Hexagonal PtAg5 from first principles

The starting structure is a calculated one from the Alexandria database (agm005546068).

How was it computed?
r2SCAN: meta-GGA DFT (our DFT code), gave the structure
PBEsol: plane-wave DFT (our DFT code), relaxed for itself

Computing times, on virtual CPUs of a shared AMD EPYC server
Method | k-points | One run
r2SCAN (our DFT code) | 14×14×3 | 69 s on 1 CPU
PBEsol (our DFT code) | 14×14×3 | 38 s on 1 CPU
SCAN (VASP) | 14×14×3 | not given
r2SCAN-L (VASP) | 14×14×3 | not given
HSE06 (our DFT code) | 11×11×3 | 60 s on 6 CPUs
HISS (our DFT code) | 11×11×3 | 75 s on 6 CPUs
One run is the wall time to compute the 6-atom cell from scratch, at fixed geometry with those k-points, plus any analysis of its bands, orbitals and charges, which differs between methods.

The plasma energy is the unscreened one, from the bands' slopes on the Fermi surface, which was sampled on a fine grid of its own, and not on the k-mesh. It is not the plasmon's energy, which is shifted by transitions between bands. Among metals that have been measured, Drude fits to optical data mostly come within 10% of such values for simple and noble metals. They are up to about 40% lower for transition metals and their compounds, and lower still for strongly correlated ones. The mean over directions is a root mean square. Spin-orbit coupling can matter with Pt: in tests on metals with 5d elements, it lowered the plasma energy by 5% typically and 17% at most. The resistivity is only the part that phonons cause in a perfect, ordered crystal, by the Boltzmann equation with harmonic phonons and no thermal expansion. In tests, half of 74 compounds measured 1.1 to 2 times r2SCAN's value, or 1.2 to 2.1 times PBEsol's, in part from their defects. A quarter measured more, carbides often several times as much, and a few about a third less than was computed. Spin-orbit coupling is left out, and can matter with Pt: in tests with Ta, W, Re, Ir and Pt, leaving it out put the resistivity 4 to 36% low. The mean over directions is the inverse of the mean conductivity, and is near a polycrystal's value.

Where are the atoms?
{"space_group": "P-6m2 (No. 187)", "abc_angstrom": [2.85, 2.85, 14.325], "angles": [90, 90, 120], "sites": [["Ag", "1b", 0, 0, 0.5], ["Ag", "2i", 0.6667, 0.3333, 0.3319], ["Ag", "2g", 0, 0, 0.1642], ["Pt", "1e", 0.6667, 0.3333, 0]]}

What does the calculation predict?
Property | Method and value
Formation energy (eV/atom) | r2SCAN gives −0.017, PBEsol gives −0.005
Volume per atom (Å³) | r2SCAN gives 16.80, PBEsol gives 16.26
Resistivity from phonons at 300 K (mean over directions), in μΩ cm | r2SCAN gives 2.8, PBEsol gives 2.7
Drude plasma energy (mean over directions), in eV | r2SCAN gives 7.75, PBEsol gives 7.61

It has no band gap in r2SCAN. It has none in HSE06 or HISS either.

What is known of its stability?
At 0 K, r2SCAN finds no imaginary vibration in a supercell of 300 atoms.